Relaxed structures from a DFT study of interstitial Si in MgF2 (P42/mnm)

They can include metastable forms and reference structures, such as a clean host or a free molecule. Learned potentials proposed many of the starting structures, and made any amorphous part.

A periodic cell (F128Mg64Si, charge +1, atomic moments summing to 0.5 μB), relaxed in r2SCAN:
193
Lattice="-9.2388 -9.2388 0 9.2388 -9.2388 0 0 -9.2388 12.1788" pbc="T T T"
F -1.374 -15.306 0.004
F 1.405 -12.487 0.002
F 6.044 -12.423 0.009
F 3.235 -10.693 -0.001
Mg 4.607 -9.255 -0.001
F -3.273 -7.798 0.032
F 1.387 -7.847 0.008
F -1.414 -6.02 0.01
F 3.231 -6.031 0.013
Mg 0.002 -4.619 0
Mg 4.618 -4.618 0.002
F 1.379 -3.207 0.01
F -1.169 -17.778 1.525
Si 1.359 -16.512 1.524
Mg -2.369 -16.2 1.523
F -3.694 -14.751 1.521
F 0.777 -14.8 1.525
F -5.531 -12.952 1.521
F -0.891 -12.98 1.523
F 3.714 -13.015 1.521
Mg -6.933 -11.556 1.522
Mg -2.264 -11.601 1.522
Mg 2.307 -11.563 1.521
Mg 6.961 -11.524 1.521
F -3.61 -10.226 1.521
F 0.921 -10.17 1.523
F 5.535 -10.155 1.524
F -8.332 -10.112 1.523
F -5.32 -8.556 1.521
F -0.911 -8.376 1.521
F 3.684 -8.363 1.521
Mg -2.218 -6.958 1.522
Mg 2.308 -6.938 1.519
Mg -5.444 -6.705 1.521
F -3.82 -5.609 1.523
F 0.901 -5.538 1.523
F -0.931 -3.735 1.521
F -1.374 -15.305 3.041
Mg -4.621 -13.857 3.041
F 1.403 -12.486 3.04
F -7.858 -12.446 3.035
F 6.041 -12.422 3.032
F 3.236 -10.694 3.045
Mg 0.013 -9.258 3.049
Mg 4.605 -9.253 3.046
F -3.274 -7.799 3.011
F 1.389 -7.844 3.034
F -1.412 -6.021 3.034
F 3.229 -6.031 3.029
Mg 0.002 -4.618 3.044
Mg -0.101 -18.533 3.084
F -3.281 -17.054 3.06
Mg -0.052 -13.822 3.117
F -3.198 -12.47 3.056
F -6.001 -10.678 3.05
F -1.364 -10.682 3.054
F 7.856 -10.714 3.07
Mg -4.53 -9.387 3.089
Mg 4.658 -13.699 3.164
F 3.419 -15.205 3.255
F 1.173 -17 3.409
F 3.721 -17.595 4.534
F -0.939 -8.341 4.541
Mg 2.314 -6.934 4.545
F 0.917 -5.529 4.549
F 0.893 -19.401 4.573
F -1.024 -17.65 4.604
Mg -2.338 -16.182 4.577
F -3.693 -14.751 4.555
F 0.967 -14.704 4.586
F 5.598 -14.687 4.605
F -5.536 -12.95 4.553
F -0.923 -12.96 4.613
F 8.317 -12.973 4.57
F 3.718 -12.9 4.649
Mg -6.943 -11.558 4.571
Mg -2.293 -11.563 4.586
Mg 2.294 -11.541 4.594
Mg 6.947 -11.55 4.605
F -3.662 -10.161 4.618
F 5.539 -10.155 4.562
F 0.915 -10.148 4.564
F 3.687 -8.359 4.563
Mg -2.31 -6.914 4.58
Mg 2.368 -16.131 4.68
F 1.392 -21.697 6.085
F -1.375 -19.896 6.111
Mg 0.003 -18.471 6.104
Mg 4.613 -18.472 6.107
F -3.252 -17.061 6.101
F 1.405 -17.061 6.142
F 5.997 -17.054 6.081
F -6 -15.265 6.053
F -1.373 -15.284 6.075
Mg -4.615 -13.851 6.067
Mg 0.013 -13.868 6.126
F -3.218 -12.453 6.09
F 1.388 -12.446 6.109
F 6.022 -12.441 6.108
F -6.02 -10.632 6.074
F -1.377 -10.647 6.088
F 3.216 -10.633 6.101
Mg -0.004 -9.232 6.083
Mg 4.622 -9.248 6.086
F 1.39 -7.835 6.056
F -1.379 -6.04 6.095
Mg 0.006 -4.629 6.08
F 3.268 -15.254 6.165
Mg 4.644 -13.84 6.152
F -0.916 -22.207 7.601
Mg -2.298 -20.786 7.623
Mg 2.308 -20.778 7.597
F -3.698 -19.382 7.612
F 0.918 -19.373 7.619
F -5.536 -17.575 7.6
F -0.923 -17.576 7.623
F 3.7 -17.575 7.621
Mg -6.921 -16.171 7.554
Mg -2.306 -16.169 7.606
Mg 6.932 -16.169 7.617
F -8.307 -14.767 7.589
F -3.68 -14.751 7.577
F 0.929 -14.767 7.633
F 5.556 -14.754 7.644
F -0.918 -12.965 7.621
F -5.53 -12.938 7.578
F 3.709 -12.941 7.645
Mg -2.299 -11.542 7.6
Mg 2.31 -11.541 7.624
F -3.7 -10.139 7.61
F 0.921 -10.135 7.601
F -0.921 -8.334 7.598
Mg 2.315 -16.172 7.666
Mg 0.016 -23.108 9.097
F -3.218 -21.696 9.132
F 1.39 -21.686 9.114
F -1.378 -19.888 9.134
F 3.215 -19.87 9.12
Mg -4.624 -18.475 9.113
Mg -0.007 -18.471 9.139
Mg 4.619 -18.484 9.138
F -7.829 -17.062 9.076
F -3.242 -17.055 9.141
F 5.988 -17.063 9.121
F -5.969 -15.252 9.056
F -1.38 -15.277 9.127
F 7.867 -15.284 9.146
Mg 0.003 -13.866 9.142
Mg -4.593 -13.838 9.07
F 1.392 -12.46 9.137
F -3.218 -12.437 9.115
F -1.376 -10.651 9.11
F 3.22 -10.635 9.148
Mg 0.006 -9.23 9.117
F 1.385 -17.073 9.166
F 3.233 -15.265 9.168
Mg 4.622 -13.855 9.156
Mg -6.867 -16.132 10.541
F 0.968 -23.945 10.638
F -0.921 -22.201 10.61
F 3.719 -22.135 10.572
Mg -2.292 -20.805 10.635
Mg 2.293 -20.777 10.629
F -3.66 -19.401 10.604
F 8.218 -17.648 10.618
Mg -2.309 -16.153 10.641
Mg 6.904 -16.182 10.644
F -3.638 -14.685 10.616
Mg -2.29 -11.544 10.617
F 0.89 -10.167 10.647
F 0.912 -19.387 10.657
F 5.539 -19.392 10.659
F -5.512 -17.595 10.685
F -0.94 -17.582 10.682
F 3.688 -17.596 10.664
Mg 2.311 -16.173 10.678
F 0.915 -14.768 10.671
F 5.546 -14.754 10.668
F -0.922 -12.971 10.655
F 3.702 -12.951 10.67
Mg 2.296 -11.559 10.652
F -8.051 -17.016 11.803
F -5.816 -15.206 11.967
Mg -0.051 -23.062 12.108
Mg 4.659 -22.936 12.057
Mg -4.53 -18.626 12.132
Mg 9.143 -18.53 12.139
F -3.197 -21.71 12.166
F -6.003 -19.917 12.173
F -1.366 -19.923 12.169
Mg 0.012 -18.5 12.175
F 5.958 -17.055 12.162
F -1.381 -10.711 12.154

A periodic cell (F128Mg64Si, charge +3, atomic moments summing to 0.7 μB), relaxed in r2SCAN:
193
Lattice="-9.2388 -9.2388 0 9.2388 -9.2388 0 0 -9.2388 12.1788" pbc="T T T"
Mg -0.007 -18.476 0.019
F -1.407 -15.231 0.043
Mg -4.618 -13.849 0.008
Mg -0.016 -13.835 0.004
F -6.031 -10.634 0.002
F -1.436 -10.579 0.015
F 7.836 -10.642 0.018
Mg 4.616 -9.241 0.03
F 6.024 -7.85 0.039
F 1.388 -7.827 0.03
F -1.427 -6.036 0.006
F 3.206 -5.989 -0.001
F -3.203 -3.257 0.027
F 1.388 -3.242 0.014
F 3.7 -12.934 1.441
Mg -2.373 -7.019 1.389
F -0.905 -17.558 1.543
Mg 2.282 -16.147 1.497
F -3.717 -14.762 1.531
F 0.91 -14.75 1.515
F -5.521 -12.921 1.528
Mg -6.939 -11.548 1.492
Mg -2.345 -11.526 1.473
Mg 2.307 -11.549 1.489
Mg 6.929 -11.549 1.529
F -8.335 -10.157 1.532
F 0.876 -10.19 1.484
F -3.739 -10.117 1.542
F -5.526 -8.276 1.46
F 3.718 -8.313 1.541
Mg 2.345 -6.898 1.509
Mg -2.313 -16.165 1.551
F -0.888 -12.856 1.57
F 5.514 -10.178 1.551
F -0.889 -8.291 1.611
F -3.709 -5.589 1.585
F 0.859 -5.557 1.565
F -0.92 -3.742 1.556
Mg 4.514 -13.764 2.943
Mg -0.003 -18.475 3.049
F 1.446 -17.093 3.042
Mg -4.628 -13.855 3.032
Mg 0.034 -13.872 3.033
F 1.448 -12.477 3.044
F -3.208 -12.45 2.99
F -6.067 -10.629 3.034
F 3.204 -10.642 3.038
Mg -4.812 -9.231 2.957
Mg 0.213 -9.246 2.993
F 1.484 -7.823 3.045
Mg 0.114 -4.502 3.033
F -3.218 -17.07 3.068
F 3.255 -15.259 3.059
F -1.397 -15.225 3.057
F 6.025 -12.522 3.07
F -7.779 -12.432 3.058
F 7.843 -10.661 3.052
Mg 4.624 -9.23 3.051
F -3.158 -7.986 3.064
F 3.201 -5.963 3.052
F -1.525 -5.879 3.224
F -1.538 -10.411 3.256
F 0.91 -19.389 4.57
F -0.895 -17.557 4.57
F 3.757 -17.538 4.571
Mg -2.3 -16.158 4.57
Mg 2.289 -16.162 4.571
F 0.932 -14.764 4.569
F 5.617 -14.772 4.575
F -3.681 -14.705 4.57
F 3.75 -12.987 4.57
F 8.34 -12.958 4.569
F -5.479 -12.89 4.569
F -0.836 -12.933 4.566
Mg -2.36 -11.831 4.57
Mg 2.347 -11.571 4.57
Mg -6.914 -11.522 4.569
Mg 6.924 -11.519 4.569
F -3.823 -10.2 4.571
F 0.924 -10.187 4.571
F 5.504 -10.174 4.57
Mg -2.309 -9.097 4.571
F 3.721 -8.316 4.571
F -0.64 -8.229 4.569
Mg 2.364 -6.895 4.57
Si -2.27 -6.447 4.57
F 0.853 -5.543 4.568
F 7.722 -15.12 5.913
F -1.537 -10.415 5.886
Mg 0.113 -22.98 6.105
F -1.396 -19.898 6.086
F 3.172 -19.869 6.106
Mg -4.614 -18.468 6.089
Mg -0.003 -18.473 6.092
F -3.218 -17.068 6.073
F 1.444 -17.09 6.099
F 3.259 -15.26 6.081
F -6.04 -15.202 6.087
F -1.395 -15.224 6.083
Mg -4.63 -13.855 6.107
Mg 0.034 -13.87 6.104
F 1.446 -12.474 6.096
F 6.028 -12.518 6.068
F -7.78 -12.433 6.08
F -3.211 -12.449 6.148
F 3.205 -10.642 6.102
Mg 0.215 -9.248 6.148
F -3.156 -7.989 6.078
F 1.48 -7.82 6.094
Mg 4.427 -18.472 6.183
Mg 4.522 -13.767 6.194
F -0.889 -8.298 7.531
F -0.92 -22.219 7.582
Mg -2.308 -20.784 7.61
Mg 2.297 -20.787 7.648
F -3.722 -19.413 7.59
F 0.903 -19.393 7.607
F -5.525 -17.553 7.598
F -0.905 -17.554 7.598
Mg -2.313 -16.161 7.589
Mg -6.896 -16.137 7.63
Mg 2.287 -16.146 7.643
F -8.381 -14.794 7.574
F -3.719 -14.76 7.608
F 5.539 -14.828 7.552
F 0.915 -14.748 7.619
F -5.525 -12.923 7.612
F -0.887 -12.858 7.567
F -3.738 -10.12 7.598
F 3.715 -17.517 7.679
F 3.706 -12.937 7.696
Mg 2.314 -11.551 7.651
Mg -2.344 -11.529 7.667
F 0.883 -10.19 7.657
Mg 6.868 -16.264 7.753
Mg -0.018 -23.107 9.15
F -3.201 -21.731 9.111
F 1.383 -21.718 9.126
F -1.402 -19.877 9.121
F 3.206 -19.875 9.138
Mg -4.623 -18.476 9.11
Mg -0.007 -18.471 9.121
F -7.854 -17.067 9.109
F -3.216 -17.084 9.101
F 1.395 -17.073 9.143
F 3.231 -15.251 9.142
F 7.815 -15.281 9.134
F -6.036 -15.228 9.14
F -1.408 -15.226 9.096
Mg -4.622 -13.849 9.132
Mg -0.013 -13.836 9.134
F 1.392 -12.461 9.148
F -1.432 -10.585 9.126
F 3.204 -10.625 9.145
Mg 4.589 -18.497 9.207
F 6.007 -17.127 9.215
Mg 4.633 -13.87 9.185
F -3.221 -12.448 9.151
Mg 0.004 -9.225 9.177
F 3.711 -22.175 10.647
Mg -2.314 -20.778 10.634
F -3.723 -19.402 10.626
F 0.892 -19.39 10.647
F -5.544 -17.559 10.623
F -0.91 -17.546 10.648
Mg -2.308 -16.161 10.59
F -3.705 -14.777 10.643
F 0.883 -24.013 10.661
F -0.925 -22.178 10.659
Mg 2.294 -20.792 10.656
F 5.513 -19.41 10.692
F 3.697 -17.561 10.696
F 8.328 -17.553 10.671
Mg -6.944 -16.162 10.653
Mg 2.299 -16.162 10.665
Mg 6.934 -16.166 10.729
F 0.887 -14.774 10.656
F 5.539 -14.778 10.676
F -0.921 -12.941 10.658
F 3.716 -12.938 10.672
Mg 2.299 -11.555 10.662
Mg -2.313 -11.545 10.683
F 0.897 -10.154 10.672
Mg -4.651 -18.493 12.112
Mg 0 -18.459 12.143
F -3.233 -17.122 12.105
Mg -4.613 -13.869 12.133
F 1.39 -26.312 12.175
F 3.222 -24.487 12.175
F -3.221 -21.681 12.166
F 1.387 -21.697 12.17
F 3.197 -19.861 12.175
Mg -0.015 -13.869 12.168

A periodic cell (F52Mg26Si, charge +2), relaxed in r2SCAN:
79
Lattice="9.2388 0 -3.0447 0 4.6194 -9.1341 4.6194 9.2388 0" pbc="T T T"
Mg 13.842 13.854 -12.171
F 8.295 5.58 -10.715
Mg 6.947 6.977 -10.655
F 8.326 10.224 -10.679
Mg 11.553 11.553 -10.651
F 10.145 8.356 -10.631
F 10.184 12.953 -10.618
Mg 4.613 4.687 -9.186
Mg 9.117 4.722 -9.208
F 10.583 6.037 -9.177
F 6.036 10.636 -9.178
F 1.395 5.994 -9.107
F 6.061 6.04 -9.142
F 3.178 7.877 -9.143
F 7.845 7.901 -9.131
Mg 4.611 9.247 -9.118
Mg 9.206 9.323 -9.149
F 10.658 10.652 -9.126
F 12.513 12.45 -9.109
F 7.813 12.536 -9.149
F 5.573 3.749 -7.678
F 3.799 5.66 -7.662
F 10.148 8.358 -7.674
Mg 6.875 11.557 -7.687
F 0.844 3.706 -7.589
F 8.311 5.568 -7.589
Mg 2.29 6.949 -7.626
Mg 11.4 6.914 -7.622
Mg 6.932 7.006 -7.638
F 5.468 8.302 -7.608
F 3.635 10.116 -7.639
F 12.956 10.121 -7.607
F 8.353 10.23 -7.561
Mg 11.56 11.566 -7.629
F 3.128 3.582 -6.345
F 5.933 10.53 -6.259
Mg 4.778 4.728 -6.248
Mg 4.457 9.193 -6.162
F 7.837 3.265 -6.105
F 10.596 6.037 -6.054
F 7.848 7.93 -6.087
Mg 9.386 9.219 -6.138
F 10.685 10.678 -6.102
Mg 9.153 4.703 -6.013
F 6.04 6.128 -6.04
F 3.244 7.705 -6.011
Mg 6.929 2.352 -4.563
Si 2.661 3.376 -4.584
F 10.084 3.699 -4.574
F 5.438 3.775 -4.594
F 1.064 4.031 -4.569
F 3.374 5.096 -4.578
Mg 7.02 6.973 -4.568
F 10.277 8.303 -4.603
F 5.651 8.507 -4.571
F 8.556 9.977 -4.574
Mg 6.72 10.149 -4.571
F 8.327 5.579 -4.511
Mg 11.594 6.891 -4.542
F 12.87 10.139 -4.527
F 7.786 3.313 -3.059
F 6.019 6.141 -3.11
F 3.248 7.703 -3.141
F 7.841 7.954 -3.069
F 6.022 1.476 -3.044
Mg 9.257 4.632 -3.014
F 10.642 6.023 -3.047
F 12.453 7.843 -3.026
Mg 4.447 9.199 -2.96
Mg 9.423 9.196 -3.026
F 1.3 1.303 -2.893
Mg 4.804 4.7 -2.924
F 3.125 3.568 -2.821
F 3.736 0.97 -1.606
Mg 2.258 2.296 -1.464
F 5.555 3.724 -1.475
F 3.812 5.612 -1.505
Mg 6.941 7.007 -1.529
F 5.463 8.307 -1.525

A periodic cell (F52Mg26Si), relaxed in r2SCAN:
79
Lattice="9.2388 0 -3.0447 0 4.6194 -9.1341 4.6194 9.2388 0" pbc="T T T"
F 8.308 5.578 -10.662
F 10.116 8.382 -10.692
Mg 11.547 11.613 -10.713
F 10.24 13.09 -10.669
Mg 6.925 6.994 -10.634
F 8.23 10.039 -10.597
Mg 4.631 4.697 -9.158
Mg 9.227 4.651 -9.161
F 10.604 6.022 -9.192
Mg 4.638 9.329 -9.158
F 5.994 10.77 -9.158
F 10.493 10.793 -9.228
F 12.424 12.565 -9.211
F 1.347 6.128 -9.139
F 6.015 6.093 -9.124
F 7.886 7.837 -9.102
F 3.243 7.933 -9.121
Mg 9.251 9.26 -9.145
F 7.905 12.485 -9.108
F 12.655 10.239 -8
Mg 11.456 11.729 -7.757
F 3.702 5.638 -7.653
Mg 11.48 6.883 -7.683
Mg 2.264 6.995 -7.658
F 5.571 8.412 -7.686
F 3.724 10.23 -7.658
F 0.891 3.746 -7.641
F 5.473 3.788 -7.611
F 8.327 5.53 -7.643
Mg 6.936 6.965 -7.607
F 10.166 8.384 -7.61
F 8.334 10.199 -7.616
Mg 6.92 11.597 -7.611
F 3.204 3.368 -6.172
F 6.144 5.928 -6.165
F 3.045 7.913 -6.156
Mg 4.594 9.23 -6.154
Mg 12.594 9.545 -6.231
F 10.826 10.54 -6.178
F 7.804 3.169 -6.12
Mg 9.176 4.611 -6.102
Mg 4.601 4.766 -6.126
F 10.546 6.005 -6.128
F 12.284 7.726 -6.105
F 7.861 7.881 -6.097
Mg 9.204 9.278 -6.119
F 6.07 10.669 -6.028
F 5.24 7.906 -4.987
F 8.64 10.483 -4.697
Mg 2.469 2.491 -4.603
F 0.898 3.711 -4.582
F 5.493 3.822 -4.599
F 10.135 3.799 -4.56
F 8.252 5.516 -4.603
F 3.67 5.568 -4.596
Mg 11.446 6.871 -4.573
Mg 6.903 7.022 -4.568
F 10.155 8.4 -4.609
Mg 6.812 2.441 -4.497
F 8.063 0.938 -4.373
F 6.931 9.083 -3.837
Mg 4.652 4.769 -3.051
F 12.49 7.84 -3.132
Mg 9.214 9.283 -3.065
Mg 9.215 0.07 -3.036
F 5.94 1.52 -2.987
F 7.799 3.287 -3.044
F 3.273 3.382 -3.048
Mg 9.175 4.691 -3.047
F 10.606 6.046 -3.033
F 6.014 6.174 -2.998
F 8.246 7.515 -2.914
Si 5.765 9.881 -2.917
F 3.748 0.973 -1.51
Mg 2.388 2.481 -1.518
F 5.562 3.825 -1.534
F 3.679 5.572 -1.529
Mg 7.05 6.943 -1.497
F 5.876 8.64 -1.502

A periodic cell (F128Mg64Si, charge -2), relaxed in r2SCAN:
193
Lattice="-9.2388 -9.2388 0 9.2388 -9.2388 0 0 -9.2388 12.1788" pbc="T T T"
F -1.551 -15.178 0.002
F 3.181 -15.229 0.008
Mg 0.086 -14.039 0.048
Mg -4.759 -13.637 0.03
F 6.014 -12.431 0.012
F 3.207 -10.652 0.003
F -1.372 -10.64 0
F 7.783 -10.56 0.01
Mg 4.607 -9.252 0.003
F 5.996 -7.846 0.009
F 3.213 -6.007 0.005
F -3.157 -7.898 0.055
Mg -0.234 -18.185 0.223
F 0.549 -16.338 0.57
Mg -7 -11.456 1.385
Mg -2.416 -16.08 1.543
Mg 2.208 -16.097 1.535
F -3.786 -14.702 1.525
F -0.896 -12.957 1.531
F 3.704 -12.944 1.528
Mg -2.307 -11.565 1.499
Mg 2.272 -11.583 1.523
Mg 6.948 -11.514 1.548
F -3.694 -10.126 1.503
F 0.912 -10.146 1.508
F 5.508 -10.142 1.54
F -5.58 -8.279 1.524
F -0.89 -8.32 1.534
F 3.693 -8.334 1.515
Mg -2.305 -6.933 1.514
Mg 2.32 -6.902 1.518
F 0.863 -5.568 1.523
F -3.715 -5.534 1.506
F -0.939 -3.719 1.509
F 1.168 -14.4 1.719
F -5.774 -13.13 1.732
F -1.235 -17.636 1.782
F -8.61 -10.348 1.865
Mg 4.607 -13.878 3.026
F 5.995 -12.483 3.042
F -3.245 -12.45 3.037
F -6.04 -10.635 3.001
F -1.397 -10.649 3.04
F 3.222 -10.632 3.03
Mg 0.006 -9.252 3.033
Mg -4.656 -9.232 2.99
F -3.231 -7.84 3.038
F 1.391 -7.849 3.029
F -1.414 -6.016 3.039
Mg -0.011 -4.608 3.032
F 1.328 -17.063 3.098
F -3.342 -16.975 3.1
F 3.245 -15.293 3.076
F -1.407 -15.211 3.051
Mg -4.665 -13.867 3.084
Mg -0.011 -13.771 3.091
F -7.876 -12.494 3.087
F 1.342 -12.321 3.126
Mg 4.601 -9.223 3.052
F 3.24 -6.1 3.095
Mg -0.097 -18.476 3.173
F 7.71 -10.631 3.158
F 3.702 -12.95 4.548
Mg -6.954 -11.547 4.512
F -3.728 -10.143 4.534
F -0.919 -8.332 4.546
Mg -2.319 -6.938 4.549
F 0.887 -19.388 4.641
F 3.692 -17.581 4.551
Mg 2.288 -16.178 4.559
Mg -2.32 -16.128 4.564
F 5.527 -14.775 4.553
F -3.693 -14.718 4.593
F 0.91 -14.737 4.588
F 8.283 -12.974 4.571
F -5.534 -12.932 4.607
F -0.933 -12.917 4.608
Mg 6.872 -11.584 4.598
Mg -2.34 -11.535 4.553
Mg 2.335 -11.504 4.585
F 5.495 -10.154 4.579
F 0.928 -10.109 4.571
F 3.668 -8.361 4.592
Mg 2.286 -6.947 4.558
F 0.885 -5.549 4.557
F -0.959 -17.547 4.663
F 1.388 -21.694 6.075
F -1.408 -19.908 6.107
Mg -4.607 -18.465 6.096
Mg -0.007 -18.503 6.125
F 1.392 -17.098 6.075
F -3.224 -17.04 6.078
F 3.209 -15.289 6.075
F -6.004 -15.249 6.052
F -1.395 -15.213 6.071
Mg 4.598 -13.886 6.056
Mg -4.616 -13.837 6.102
Mg 0.016 -13.831 6.103
F 6 -12.491 6.104
F -3.222 -12.432 6.098
F 1.416 -12.449 6.083
F -6.029 -10.646 6.063
F -1.417 -10.618 6.066
F 3.245 -10.643 6.101
Mg -4.634 -9.252 6.059
Mg 0 -9.231 6.072
F -3.229 -7.855 6.065
F 1.384 -7.819 6.07
F -1.398 -6.039 6.069
Mg -0.011 -4.615 6.07
F 5.551 -14.806 7.541
F 0.911 -10.152 7.536
F -0.915 -22.212 7.609
Mg -2.312 -20.818 7.625
Mg 2.306 -20.787 7.589
F -3.663 -19.395 7.56
F 0.913 -19.394 7.633
F -5.506 -17.557 7.599
F 3.683 -17.611 7.575
F -0.839 -17.531 7.592
Mg 2.282 -16.21 7.593
Mg 6.935 -16.188 7.591
Mg -6.905 -16.134 7.562
Mg -2.253 -16.136 7.577
F -3.689 -14.752 7.611
F 0.883 -14.807 7.597
F -8.323 -14.746 7.556
F 3.716 -13.015 7.564
F -5.506 -12.911 7.602
F -0.904 -12.932 7.613
Mg 2.328 -11.557 7.626
Mg -2.295 -11.523 7.612
F -3.713 -10.142 7.595
F -0.94 -8.345 7.574
F -2.991 -17.202 8.982
F -7.876 -17.008 8.97
F -6.043 -15.154 9.038
F 3.425 -10.77 9.043
Mg 0.036 -23.133 9.133
F -3.201 -21.75 9.131
F 1.41 -21.699 9.106
F -1.364 -19.916 9.123
F 3.213 -19.88 9.125
Mg -4.537 -18.475 9.111
Mg -0.016 -18.47 9.145
Mg 4.602 -18.476 9.12
F 1.401 -17.098 9.142
F 5.984 -17.066 9.103
F 3.262 -15.381 9.054
F 7.833 -15.27 9.109
F -1.416 -15.232 9.138
Mg 4.659 -13.964 9.071
Mg 0.005 -13.861 9.139
Mg -4.604 -13.828 9.13
F 1.457 -12.565 9.063
F -3.211 -12.425 9.129
F -1.402 -10.605 9.123
Mg 0.006 -9.181 9.109
F 1.156 -10.32 10.133
F -4.906 -17.068 10.405
F 3.583 -13.261 10.45
F 0.983 -24.036 10.601
Mg 2.29 -20.797 10.65
F -3.596 -19.396 10.606
F 5.514 -19.385 10.641
F 8.238 -17.572 10.622
Mg -6.784 -16.229 10.578
Mg -2.405 -16.23 10.625
Mg 2.338 -16.146 10.649
F 0.887 -14.811 10.636
F 5.506 -14.776 10.649
F -3.679 -14.708 10.647
F -0.915 -12.933 10.645
Mg 2.51 -11.699 10.646
F -0.834 -22.235 10.659
F 3.719 -22.164 10.65
Mg -2.246 -20.853 10.66
F 0.909 -19.383 10.653
F -0.907 -17.561 10.663
F 3.702 -17.584 10.658
Mg 6.877 -16.135 10.653
Mg -2.29 -11.515 10.668
Si -7.181 -18.564 11.628
F 1.392 -21.706 12.149
Mg -4.62 -18.507 12.071
F -1.429 -15.269 12.148
F 1.399 -12.564 12.109
Mg 4.611 -23.09 12.173
F -3.069 -21.803 12.167
F -5.369 -20.875 12.173
Mg 0.002 -18.463 12.175
F 1.412 -17.076 12.172
Mg -0.023 -13.884 12.162

A periodic cell (F52Mg26Si, charge -2), relaxed in r2SCAN:
79
Lattice="9.2388 0 -3.0447 0 4.6194 -9.1341 4.6194 9.2388 0" pbc="T T T"
F 8.284 5.513 -10.741
Mg 6.948 6.957 -10.707
F 10.206 13.077 -10.674
F 10.269 8.45 -10.607
F 8.303 10.138 -10.628
Mg 11.57 11.612 -10.607
Mg 9.244 4.717 -9.25
Mg 4.615 4.678 -9.178
F 6.04 6.08 -9.151
F 10.579 6.167 -9.244
F 7.893 7.852 -9.179
F 10.551 10.771 -9.175
F 7.807 12.518 -9.244
F 3.402 7.774 -9.111
Mg 4.674 9.255 -9.098
Mg 9.297 9.266 -9.122
F 6.097 10.599 -9.122
F 12.55 12.455 -9.114
F 1.372 6.146 -8.969
F 12.393 9.655 -7.864
F 5.489 3.676 -7.777
F 0.961 3.761 -7.702
F 8.38 5.606 -7.682
Mg 6.996 11.6 -7.682
F 3.747 5.497 -7.62
Mg 2.412 6.982 -7.615
Mg 6.976 6.97 -7.636
F 10.123 8.288 -7.614
F 5.597 8.366 -7.59
F 3.688 10.126 -7.602
F 8.376 10.157 -7.637
Mg 11.635 11.509 -7.582
F 6.09 10.659 -6.279
F 3.377 3.211 -6.206
F 7.313 3.751 -6.181
Mg 4.801 4.579 -6.134
Mg 9.238 4.603 -6.065
F 10.577 6.026 -6.097
F 6.052 6.088 -6.118
F 3.391 7.659 -6.124
F 7.873 7.868 -6.092
Mg 9.286 9.255 -6.101
F 10.605 10.701 -6.091
Mg 4.653 9.292 -6.024
F 1.156 4.035 -4.887
Mg 2.458 2.448 -4.666
Mg 7.076 2.37 -4.674
F 3.732 5.463 -4.608
Mg 2.289 6.847 -4.629
Mg 6.973 6.958 -4.585
F 10.151 8.332 -4.566
F 8.359 10.157 -4.61
F 5.547 3.704 -4.51
F 8.383 5.58 -4.521
Mg 11.502 6.852 -4.506
F 5.499 8.246 -4.537
F 12.622 9.843 -4.469
F 10.563 4.116 -4.23
Si 0.459 2.092 -3.32
F 6 1.507 -3.07
F 7.944 3.231 -3.064
F 6.093 5.98 -3.107
F 3.133 7.614 -3.05
Mg 4.381 9.009 -3.065
Mg 9.264 9.316 -3.064
F 3.436 3.195 -3.026
Mg 4.668 4.647 -3.041
Mg 9.285 4.694 -2.976
F 12.488 7.767 -2.987
F 7.845 7.878 -3.031
F 10.528 6.215 -2.917
F 1.159 0.83 -2.025
Mg 6.91 6.9 -1.557
F 3.731 0.973 -1.538
Mg 2.322 2.448 -1.531
F 5.635 3.795 -1.505
F 3.73 5.501 -1.487
F 5.273 7.913 -1.512
Mg 4.681 9.242 -0.114

A periodic cell (F52Mg26Si, charge -2), relaxed in r2SCAN:
79
Lattice="9.2388 0 -3.0447 0 4.6194 -9.1341 4.6194 9.2388 0" pbc="T T T"
Mg 6.748 6.813 -10.652
F 8.334 9.947 -10.654
Mg 11.55 11.528 -10.683
F 8.2 5.478 -10.637
F 10.202 8.396 -10.64
F 10.235 12.967 -10.643
Mg 4.574 4.637 -9.202
Mg 4.635 9.21 -9.187
F 10.554 10.658 -9.196
Mg 9.186 4.683 -9.143
F 10.542 6.139 -9.142
F 7.833 7.758 -9.133
F 3.191 7.884 -9.091
Mg 9.223 9.167 -9.115
F 6.149 10.427 -9.114
F 12.47 12.425 -9.137
F 6.147 5.895 -8.976
F 8.085 12.222 -9.025
F 1.196 6.17 -8.924
F 12.688 10.027 -7.839
F 5.505 8.256 -7.677
F 3.731 10.163 -7.694
Mg 6.903 11.545 -7.66
Mg 11.459 11.546 -7.675
F 5.531 3.74 -7.626
F 3.648 5.507 -7.634
F 8.348 5.493 -7.56
Mg 6.96 6.897 -7.553
Mg 11.53 6.905 -7.614
Mg 2.285 6.962 -7.59
F 10.16 8.326 -7.592
F 8.297 10.053 -7.582
F 0.912 3.748 -7.486
F 7.795 3.15 -6.179
Mg 4.586 9.229 -6.215
F 5.99 10.635 -6.187
F 3.279 3.166 -6.142
Mg 9.304 4.465 -6.137
Mg 4.627 4.618 -6.13
F 6.011 6 -6.065
F 10.631 6.012 -6.062
F 3.209 7.796 -6.117
F 7.876 7.8 -6.073
Mg 9.222 9.235 -6.065
F 10.559 10.677 -6.137
F 5.453 8.272 -4.852
Mg 2.269 2.366 -4.66
F 1.102 3.986 -4.716
F 8.225 5.236 -4.699
Mg 6.922 2.311 -4.604
F 5.499 3.678 -4.596
F 10.215 3.676 -4.563
F 3.683 5.498 -4.605
Mg 11.563 6.947 -4.587
F 10.28 8.428 -4.648
F 12.841 10.084 -4.626
Mg 6.941 6.956 -4.493
F 8.233 10.094 -4.542
F 0.773 1.91 -3.619
F 8.529 7.208 -3.368
Mg 4.493 9.398 -3.276
F 6.05 1.321 -3.175
F 3.174 3.215 -3.092
Mg 4.604 4.592 -3.085
Mg 9.235 4.596 -3.102
F 6.072 5.894 -3.05
F 10.738 5.939 -3.08
F 3.243 7.811 -3.095
Mg 9.154 0.099 -3.033
F 7.835 3.129 -3.031
F 12.446 7.846 -3.049
Mg 9.202 9.12 -3.011
Si 6.616 9.069 -2.135
F 5.544 3.732 -1.568
F 3.739 5.535 -1.56
Mg 2.383 2.256 -1.474
Mg 7.104 6.748 -1.531
F 4.373 1.444 -1.426
F 5.748 8.057 -0.72
